Relaxed structures: Sc2InGaO6

A uniaxial stress strained Sc2InGaO6 along [0001]. Positive strain is tensile. The atoms and the rest of the lattice relaxed, so that the only stress is the imposed one.

Sc2InGaO6 (P-3m1), relaxed in HSE06 (VASP):
{"group": "P-3m1", "cell": {"a": 3.37, "c": 12.417}, "sites": [["Ga", "1b", 0, 0, 0.5], ["In", "1a", 0, 0, 0], ["O", "2c", 0, 0, 0.256], ["O", "2d", "1/3", "2/3", 0.5723], ["O", "2d", "1/3", "2/3", 0.9154], ["Sc", "2d", "1/3", "2/3", 0.744]]}

Sc2InGaO6 (P-3m1), relaxed in r2SCAN (VASP):
{"group": "P-3m1", "cell": {"a": 3.377, "c": 12.436}, "sites": [["Ga", "1b", 0, 0, 0.5], ["In", "1a", 0, 0, 0], ["O", "2c", 0, 0, 0.2561], ["O", "2d", "1/3", "2/3", 0.5722], ["O", "2d", "1/3", "2/3", 0.9152], ["Sc", "2d", "1/3", "2/3", 0.7439]]}

Sc2InGaO6 (P-3m1), relaxed in SG4 (VASP):
{"group": "P-3m1", "cell": {"a": 3.368, "c": 12.406}, "sites": [["Ga", "1b", 0, 0, 0.5], ["In", "1a", 0, 0, 0], ["O", "2c", 0, 0, 0.2563], ["O", "2d", "1/3", "2/3", 0.5725], ["O", "2d", "1/3", "2/3", 0.9147], ["Sc", "2d", "1/3", "2/3", 0.7438]]}

Sc2InGaO6 (P-3m1), -1% uniaxial strain along [0001], relaxed in HSE06 (VASP):
{"group": "P-3m1", "cell": {"a": 3.376, "c": 12.293}, "sites": [["Ga", "1b", 0, 0, 0.5], ["In", "1a", 0, 0, 0], ["O", "2c", 0, 0, 0.2561], ["O", "2d", "1/3", "2/3", 0.5718], ["O", "2d", "1/3", "2/3", 0.9158], ["Sc", "2d", "1/3", "2/3", 0.7439]]}

Sc2InGaO6 (P-3m1), -1% uniaxial strain along [0001], relaxed in PBEsol (Quantum ESPRESSO):
{"group": "P-3m1", "cell": {"a": 3.366, "c": 12.259}, "sites": [["Ga", "1b", 0, 0, 0.5], ["In", "1a", 0, 0, 0], ["O", "2c", 0, 0, 0.2564], ["O", "2d", "1/3", "2/3", 0.572], ["O", "2d", "1/3", "2/3", 0.9149], ["Sc", "2d", "1/3", "2/3", 0.7436]]}

Sc2InGaO6 (P-3m1), -1% uniaxial strain along [0001], relaxed in r2SCAN (VASP):
{"group": "P-3m1", "cell": {"a": 3.383, "c": 12.312}, "sites": [["Ga", "1b", 0, 0, 0.5], ["In", "1a", 0, 0, 0], ["O", "2c", 0, 0, 0.2562], ["O", "2d", "1/3", "2/3", 0.5717], ["O", "2d", "1/3", "2/3", 0.9156], ["Sc", "2d", "1/3", "2/3", 0.7438]]}

Sc2InGaO6 (P-3m1), -1% uniaxial strain along [0001], relaxed in SG4 (VASP):
{"group": "P-3m1", "cell": {"a": 3.374, "c": 12.282}, "sites": [["Ga", "1b", 0, 0, 0.5], ["In", "1a", 0, 0, 0], ["O", "2c", 0, 0, 0.2563], ["O", "2d", "1/3", "2/3", 0.5719], ["O", "2d", "1/3", "2/3", 0.9152], ["Sc", "2d", "1/3", "2/3", 0.7437]]}

Sc2InGaO6 (P-3m1), -2% uniaxial strain along [0001], relaxed in HSE06 (VASP):
{"group": "P-3m1", "cell": {"a": 3.383, "c": 12.168}, "sites": [["Ga", "1b", 0, 0, 0.5], ["In", "1a", 0, 0, 0], ["O", "2c", 0, 0, 0.2562], ["O", "2d", "1/3", "2/3", 0.5713], ["O", "2d", "1/3", "2/3", 0.9163], ["Sc", "2d", "1/3", "2/3", 0.7438]]}

Sc2InGaO6 (P-3m1), -2% uniaxial strain along [0001], relaxed in PBEsol (Quantum ESPRESSO):
{"group": "P-3m1", "cell": {"a": 3.373, "c": 12.135}, "sites": [["Ga", "1b", 0, 0, 0.5], ["In", "1a", 0, 0, 0], ["O", "2c", 0, 0, 0.2565], ["O", "2d", "1/3", "2/3", 0.5714], ["O", "2d", "1/3", "2/3", 0.9154], ["Sc", "2d", "1/3", "2/3", 0.7435]]}

Sc2InGaO6 (P-3m1), -2% uniaxial strain along [0001], relaxed in r2SCAN (VASP):
{"group": "P-3m1", "cell": {"a": 3.39, "c": 12.188}, "sites": [["Ga", "1b", 0, 0, 0.5], ["In", "1a", 0, 0, 0], ["O", "2c", 0, 0, 0.2563], ["O", "2d", "1/3", "2/3", 0.5711], ["O", "2d", "1/3", "2/3", 0.916], ["Sc", "2d", "1/3", "2/3", 0.7436]]}

Sc2InGaO6 (P-3m1), -2% uniaxial strain along [0001], relaxed in SG4 (VASP):
{"group": "P-3m1", "cell": {"a": 3.381, "c": 12.158}, "sites": [["Ga", "1b", 0, 0, 0.5], ["In", "1a", 0, 0, 0], ["O", "2c", 0, 0, 0.2564], ["O", "2d", "1/3", "2/3", 0.5713], ["O", "2d", "1/3", "2/3", 0.9157], ["Sc", "2d", "1/3", "2/3", 0.7436]]}

Sc2InGaO6 (P-3m1), -3% uniaxial strain along [0001], relaxed in HSE06 (VASP):
{"group": "P-3m1", "cell": {"a": 3.391, "c": 12.044}, "sites": [["Ga", "1b", 0, 0, 0.5], ["In", "1a", 0, 0, 0], ["O", "2c", 0, 0, 0.2563], ["O", "2d", "1/3", "2/3", 0.5706], ["O", "2d", "1/3", "2/3", 0.9168], ["Sc", "2d", "1/3", "2/3", 0.7437]]}

Sc2InGaO6 (P-3m1), -3% uniaxial strain along [0001], relaxed in PBEsol (Quantum ESPRESSO):
{"group": "P-3m1", "cell": {"a": 3.381, "c": 12.011}, "sites": [["Ga", "1b", 0, 0, 0.5], ["In", "1a", 0, 0, 0], ["O", "2c", 0, 0, 0.2566], ["O", "2d", "1/3", "2/3", 0.5707], ["O", "2d", "1/3", "2/3", 0.9159], ["Sc", "2d", "1/3", "2/3", 0.7434]]}

Sc2InGaO6 (P-3m1), -3% uniaxial strain along [0001], relaxed in r2SCAN (VASP):
{"group": "P-3m1", "cell": {"a": 3.398, "c": 12.063}, "sites": [["Ga", "1b", 0, 0, 0.5], ["In", "1a", 0, 0, 0], ["O", "2c", 0, 0, 0.2564], ["O", "2d", "1/3", "2/3", 0.5704], ["O", "2d", "1/3", "2/3", 0.9165], ["Sc", "2d", "1/3", "2/3", 0.7435]]}

Sc2InGaO6 (P-3m1), -3% uniaxial strain along [0001], relaxed in SG4 (VASP):
{"group": "P-3m1", "cell": {"a": 3.389, "c": 12.034}, "sites": [["Ga", "1b", 0, 0, 0.5], ["In", "1a", 0, 0, 0], ["O", "2c", 0, 0, 0.2565], ["O", "2d", "1/3", "2/3", 0.5706], ["O", "2d", "1/3", "2/3", 0.9162], ["Sc", "2d", "1/3", "2/3", 0.7435]]}

Sc2InGaO6 (P-3m1), -3% uniaxial strain along [0001], other dimensions held, relaxed in HSE06 (VASP):
{"group": "P-3m1", "cell": {"a": 3.37, "c": 12.044}, "sites": [["Ga", "1b", 0, 0, 0.5], ["In", "1a", 0, 0, 0], ["O", "2c", 0, 0, 0.2563], ["O", "2d", "1/3", "2/3", 0.5708], ["O", "2d", "1/3", "2/3", 0.9164], ["Sc", "2d", "1/3", "2/3", 0.7437]]}

Sc2InGaO6 (P-3m1), -3% uniaxial strain along [0001], other dimensions held, relaxed in PBEsol (Quantum ESPRESSO):
{"group": "P-3m1", "cell": {"a": 3.36, "c": 12.011}, "sites": [["Ga", "1b", 0, 0, 0.5], ["In", "1a", 0, 0, 0], ["O", "2c", 0, 0, 0.2567], ["O", "2d", "1/3", "2/3", 0.5709], ["O", "2d", "1/3", "2/3", 0.9155], ["Sc", "2d", "1/3", "2/3", 0.7433]]}

Sc2InGaO6 (P-3m1), -3% uniaxial strain along [0001], other dimensions held, relaxed in r2SCAN (VASP):
{"group": "P-3m1", "cell": {"a": 3.377, "c": 12.063}, "sites": [["Ga", "1b", 0, 0, 0.5], ["In", "1a", 0, 0, 0], ["O", "2c", 0, 0, 0.2565], ["O", "2d", "1/3", "2/3", 0.5706], ["O", "2d", "1/3", "2/3", 0.9162], ["Sc", "2d", "1/3", "2/3", 0.7434]]}

Sc2InGaO6 (P-3m1), -3% uniaxial strain along [0001], other dimensions held, relaxed in SG4 (VASP):
{"group": "P-3m1", "cell": {"a": 3.368, "c": 12.034}, "sites": [["Ga", "1b", 0, 0, 0.5], ["In", "1a", 0, 0, 0], ["O", "2c", 0, 0, 0.2566], ["O", "2d", "1/3", "2/3", 0.5708], ["O", "2d", "1/3", "2/3", 0.9158], ["Sc", "2d", "1/3", "2/3", 0.7434]]}
